Relaxed structures: LiBa2GaS4

In LiBa2GaS4, one S atom in 16 (site 1 of 3) was replaced by O, As or Br. All runs used one cell of 32 atoms, in which the atoms and the lattice relaxed.

LiBa2GaS4 (P21/m), relaxed in HSE06:
{"group": "P2_1/m", "cell": {"a": 7.233, "b": 7.008, "c": 8.245, "beta": 106.53}, "sites": [["Ba", "2e", 0.2401, 0.25, 0.0599], ["Ba", "2e", 0.2527, 0.25, 0.5626], ["Ga", "2e", 0.2247, 0.75, 0.8046], ["Li", "2e", 0.2199, 0.75, 0.3049], ["S", "2e", 0.3965, 0.75, 0.0845], ["S", "2e", 0.4025, 0.75, 0.6136], ["S", "4f", 0.0125, 0.502, 0.7478]]}

LiBa2GaS4 (P21/m), relaxed in PBEsol:
{"group": "P2_1/m", "cell": {"a": 7.157, "b": 6.899, "c": 8.174, "beta": 106.61}, "sites": [["Ba", "2e", 0.2385, 0.25, 0.06], ["Ba", "2e", 0.2522, 0.25, 0.5623], ["Ga", "2e", 0.2266, 0.75, 0.8051], ["Li", "2e", 0.2252, 0.75, 0.306], ["S", "2e", 0.4007, 0.75, 0.0868], ["S", "2e", 0.4058, 0.75, 0.613], ["S", "4f", 0.0113, 0.5001, 0.7472]]}

LiBa2GaS4 (P21/m), relaxed in r2SCAN:
{"group": "P2_1/m", "cell": {"a": 7.243, "b": 7.007, "c": 8.263, "beta": 106.55}, "sites": [["Ba", "2e", 0.2403, 0.25, 0.06], ["Ba", "2e", 0.2544, 0.25, 0.5632], ["Ga", "2e", 0.2236, 0.75, 0.8042], ["Li", "2e", 0.2193, 0.75, 0.3049], ["S", "2e", 0.395, 0.75, 0.0838], ["S", "2e", 0.4014, 0.75, 0.6137], ["S", "4f", 0.0126, 0.5019, 0.7475]]}

O substituting for S (site 1 of 3) in LiBa2GaS4 (P21/m), 1 in 16, relaxed in HSE06:
32
Lattice="4.8734 0 7.9932 -7.1347 7.003 -0.0481 -7.1347 -7.003 -0.0481" pbc="T T T"
O -4.458 -1.751 0.218
Ba -5.574 -5.443 0.458
Ba -5.574 1.942 0.458
S -11.696 -1.751 0.628
Li -5.872 -1.751 1.401
Ga -9.138 1.693 1.511
Ga -2.003 1.809 1.56
S -7.675 -3.49 1.948
S -7.675 -0.012 1.948
S -7.861 3.508 2.014
S -0.727 -0.006 2.062
Li -6.283 5.252 2.434
S -3.739 -5.302 3.067
S -3.739 1.801 3.067
Ba -9.874 -1.751 3.474
Ba -2.757 -1.751 3.666
Ba -6.619 1.719 4.457
Ba 0.516 1.783 4.505
S -5.663 5.252 4.833
S -5.644 -1.751 4.923
Li -3.152 -5.242 5.549
Li -3.152 1.741 5.549
S -8.803 -0.035 5.924
S -1.668 3.536 5.972
S -1.602 -3.5 6.062
S -1.602 -0.002 6.062
Ga -7.388 -1.751 6.385
Ga -0.185 -1.751 6.489
S -4.906 1.731 7.306
S 2.228 1.77 7.354
Ba -3.917 -1.751 7.498
Ba -4.131 5.252 7.568

O substituting for S (site 1 of 3) in LiBa2GaS4 (P21/m), 1 in 16, relaxed in PBEsol:
32
Lattice="4.8104 0 7.8765 -7.068 6.8977 -0.0318 -7.068 -6.8977 -0.0318" pbc="T T T"
O -4.381 -1.724 0.287
Ba -5.534 -5.345 0.464
Ba -5.534 1.896 0.464
S -11.558 -1.724 0.655
Li -5.796 -1.724 1.5
Ga -9.064 1.663 1.503
Ga -1.996 1.786 1.535
S -7.609 -3.418 1.954
S -7.609 -0.031 1.954
S -0.708 -0.014 2.04
S -7.776 3.463 2.008
Li -6.197 5.173 2.419
S -3.732 -5.205 3.035
S -3.732 1.756 3.035
Ba -9.804 -1.724 3.44
Ba -2.743 -1.724 3.597
Ba -6.571 1.696 4.414
Ba 0.497 1.753 4.446
S -5.598 -1.724 4.816
S -5.603 5.173 4.788
Li -3.164 -5.154 5.461
Li -3.164 1.706 5.461
S -8.75 -0.023 5.858
S -1.682 3.472 5.89
S -1.604 -3.455 5.984
S -1.604 0.006 5.984
Ga -7.322 -1.724 6.301
Ga -0.184 -1.724 6.435
S -4.899 1.698 7.188
S 2.169 1.751 7.22
Ba -3.882 -1.724 7.395
Ba -4.078 5.173 7.475

O substituting for S (site 1 of 3) in LiBa2GaS4 (P21/m), 1 in 16, relaxed in r2SCAN:
32
Lattice="4.8727 0 7.9857 -7.1477 7.0016 -0.0395 -7.1477 -7.0016 -0.0395" pbc="T T T"
O -4.477 -1.75 0.243
Ba -5.582 -5.425 0.464
Ba -5.582 1.924 0.464
S -11.719 -1.75 0.637
Li -5.893 -1.75 1.453
Ga -9.149 1.697 1.523
Ga -2.001 1.803 1.562
S -7.7 -3.488 1.96
S -7.7 -0.013 1.96
S -7.868 3.505 2.023
S -0.721 -0.004 2.062
Li -6.297 5.251 2.441
S -3.74 -5.283 3.069
S -3.74 1.782 3.069
Ba -9.911 -1.75 3.475
Ba -2.786 -1.75 3.639
Ba -6.627 1.72 4.47
Ba 0.521 1.781 4.51
S -5.688 5.251 4.847
S -5.679 -1.75 4.914
Li -3.16 -5.238 5.548
Li -3.16 1.737 5.548
S -8.829 -0.034 5.933
S -1.681 3.535 5.973
S -1.611 -3.496 6.058
S -1.611 -0.005 6.058
Ga -7.418 -1.75 6.386
Ga -0.2 -1.75 6.499
S -4.917 1.737 7.309
S 2.231 1.764 7.349
Ba -3.932 -1.75 7.493
Ba -4.138 5.251 7.568

As substituting for S (site 1 of 3) in LiBa2GaS4 (P21/m), 1 in 16, spin-polarized, relaxed in HSE06:
32
Lattice="4.8733 0 7.9542 -7.2372 7.0332 0.0154 -7.2372 -7.0332 0.0154" pbc="T T T"
Ba -5.68 -5.366 0.474
Ba -5.68 1.849 0.474
S -11.817 -1.758 0.674
As -4.553 -1.758 0.779
Ga -2.107 1.731 1.563
Ga -9.345 1.785 1.579
S -7.941 -3.558 2.018
S -7.941 0.041 2.018
S -0.685 0.008 2.014
S -7.922 3.509 2.029
Li -6.368 5.275 2.434
Li -6.465 -1.758 2.601
S -3.848 -5.255 3.063
S -3.848 1.738 3.063
Ba -10.114 -1.758 3.476
Ba -2.8 -1.758 3.558
Ba 0.502 1.74 4.47
Ba -6.735 1.777 4.485
S -5.765 5.275 4.841
S -5.746 -1.758 4.947
Li -3.239 -5.275 5.525
Li -3.239 1.758 5.525
S -8.901 -0.02 5.928
S -1.664 3.536 5.913
S -1.66 -3.523 5.963
S -1.66 0.006 5.963
Ga -7.5 -1.758 6.406
Ga -0.246 -1.758 6.375
S 2.189 1.695 7.3
S -5.048 1.822 7.316
Ba -3.892 -1.758 7.521
Ba -3.898 5.275 7.462

As substituting for S (site 1 of 3) in LiBa2GaS4 (P21/m), 1 in 16, spin-polarized, relaxed in PBEsol:
32
Lattice="4.8154 0 7.8806 -7.1615 6.9107 0.0215 -7.1615 -6.9107 0.0215" pbc="T T T"
Ba -5.633 -5.252 0.475
Ba -5.633 1.797 0.475
S -11.665 -1.728 0.696
As -4.478 -1.728 0.795
Ga -2.1 1.692 1.548
Ga -9.262 1.764 1.57
S -7.856 -3.486 2.009
S -7.856 0.03 2.009
S -0.668 -0.01 2
S -7.829 3.465 2.022
Li -6.259 5.183 2.419
Li -6.366 -1.728 2.59
S -3.837 -5.141 3.043
S -3.837 1.686 3.043
Ba -10.004 -1.728 3.458
Ba -2.772 -1.728 3.535
Ba 0.488 1.704 4.426
Ba -6.674 1.751 4.448
S -5.684 5.183 4.8
S -5.662 -1.728 4.907
Li -3.25 -5.183 5.474
Li -3.25 1.728 5.474
S -1.658 -3.475 5.91
S -8.818 -0.003 5.877
S -1.658 0.02 5.91
S -1.657 3.458 5.855
Ga -0.232 -1.728 6.337
Ga -7.414 -1.728 6.362
S 2.132 1.645 7.217
S -5.029 1.811 7.238
Ba -3.855 5.183 7.399
Ba -3.846 -1.728 7.458

As substituting for S (site 1 of 3) in LiBa2GaS4 (P21/m), 1 in 16, spin-polarized, relaxed in r2SCAN:
32
Lattice="4.8767 0 7.9702 -7.247 7.029 0.0184 -7.247 -7.029 0.0184" pbc="T T T"
Ba -5.687 -5.357 0.478
Ba -5.687 1.843 0.478
S -11.84 -1.757 0.675
As -4.566 -1.757 0.773
Ga -2.102 1.731 1.572
Ga -9.349 1.784 1.59
S -7.954 -3.554 2.03
S -7.954 0.04 2.03
S -0.687 0.006 2.02
S -7.934 3.508 2.038
Li -6.38 5.272 2.442
Li -6.476 -1.757 2.604
S -3.846 -5.247 3.07
S -3.846 1.732 3.07
Ba -10.14 -1.757 3.485
Ba -2.818 -1.757 3.563
Ba 0.512 1.739 4.484
Ba -6.735 1.776 4.503
S -5.783 5.272 4.856
S -5.765 -1.757 4.96
Li -3.242 -5.272 5.539
Li -3.242 1.757 5.539
S -8.915 -0.018 5.943
S -1.668 3.533 5.925
S -1.664 -3.521 5.975
S -1.664 0.007 5.975
Ga -7.52 -1.757 6.421
Ga -0.256 -1.757 6.392
S 2.198 1.698 7.322
S -5.049 1.816 7.341
Ba -3.906 -1.757 7.538
Ba -3.909 5.272 7.48

Br substituting for S (site 1 of 3) in LiBa2GaS4 (P21/m), 1 in 16, spin-polarized, relaxed in HSE06:
32
Lattice="4.8393 0 8.0858 -7.1952 7.0111 0.0202 -7.1952 -7.0111 0.0202" pbc="T T T"
Ba -5.633 -5.37 0.484
Ba -5.633 1.864 0.484
S -11.728 -1.753 0.658
Br -4.628 -1.753 1.224
Ga -2.098 1.745 1.584
Ga -9.293 1.761 1.604
S -7.849 -3.546 2.032
S -7.849 0.041 2.032
S -0.729 -0.014 2.017
S -7.924 3.52 2.037
Li -6.309 5.258 2.315
Li -6.491 -1.753 2.851
S -3.812 -5.319 3.112
S -3.812 1.814 3.112
Ba -10.037 -1.753 3.529
Ba -2.731 -1.753 3.709
Ba 0.479 1.723 4.517
Ba -6.716 1.782 4.537
S -5.677 5.258 4.652
S -5.712 -1.753 5.094
Li -3.214 -5.261 5.609
Li -3.214 1.755 5.609
S -1.69 3.533 6.034
S -1.625 -3.504 6.103
S -8.885 -0.028 6.055
S -1.625 -0.002 6.103
Ga -0.122 -1.753 6.269
Ga -7.481 -1.753 6.54
S 2.175 1.678 7.437
S -5.02 1.827 7.457
Ba -4.062 5.258 7.562
Ba -3.874 -1.753 7.663

Br substituting for S (site 1 of 3) in LiBa2GaS4 (P21/m), 1 in 16, spin-polarized, relaxed in PBEsol:
32
Lattice="4.7747 0 7.9882 -7.1162 6.9022 0.0301 -7.1162 -6.9022 0.0301" pbc="T T T"
Ba -5.584 -5.292 0.488
Ba -5.584 1.84 0.488
S -11.571 -1.726 0.692
Br -4.571 -1.726 1.162
Ga -9.204 1.735 1.594
Ga -2.088 1.716 1.564
S -7.751 -3.485 2.021
S -7.751 0.034 2.021
S -0.72 -0.033 2.001
S -7.836 3.484 2.032
Li -6.208 5.177 2.312
Li -6.395 -1.726 2.823
S -3.798 -5.229 3.088
S -3.798 1.778 3.088
Ba -9.918 -1.726 3.507
Ba -2.715 -1.726 3.673
Ba 0.463 1.686 4.47
Ba -6.653 1.765 4.5
S -5.594 5.177 4.627
S -5.621 -1.726 5.037
Li -3.227 -5.174 5.544
Li -3.227 1.723 5.544
S -1.628 -3.46 6.047
S -8.8 -0.015 5.991
S -1.628 0.009 6.047
S -1.684 3.466 5.961
Ga -0.119 -1.726 6.233
Ga -7.389 -1.726 6.479
S 2.116 1.644 7.325
S -5 1.808 7.355
Ba -4.009 5.177 7.478
Ba -3.833 -1.726 7.583

Br substituting for S (site 1 of 3) in LiBa2GaS4 (P21/m), 1 in 16, spin-polarized, relaxed in r2SCAN:
32
Lattice="4.837 0 8.1007 -7.2006 7.0086 0.0255 -7.2006 -7.0086 0.0255" pbc="T T T"
Ba -5.636 -5.362 0.492
Ba -5.636 1.858 0.492
S -11.743 -1.752 0.665
Br -4.641 -1.752 1.217
Ga -2.093 1.744 1.592
Ga -9.293 1.76 1.617
S -7.857 -3.544 2.047
S -7.857 0.04 2.047
S -0.732 -0.015 2.02
S -7.933 3.519 2.046
Li -6.32 5.256 2.32
Li -6.498 -1.752 2.855
S -3.808 -5.306 3.122
S -3.808 1.802 3.122
Ba -10.052 -1.752 3.542
Ba -2.748 -1.752 3.716
Ba 0.487 1.727 4.534
Ba -6.713 1.778 4.56
S -5.693 5.256 4.663
S -5.73 -1.752 5.108
Li -3.216 -5.255 5.625
Li -3.216 1.751 5.625
S -1.627 -3.502 6.118
S -8.898 -0.027 6.077
S -1.627 -0.002 6.118
S -1.697 3.531 6.051
Ga -0.131 -1.752 6.272
Ga -7.499 -1.752 6.56
S 2.179 1.691 7.456
S -5.021 1.813 7.481
Ba -4.08 5.256 7.58
Ba -3.886 -1.752 7.682
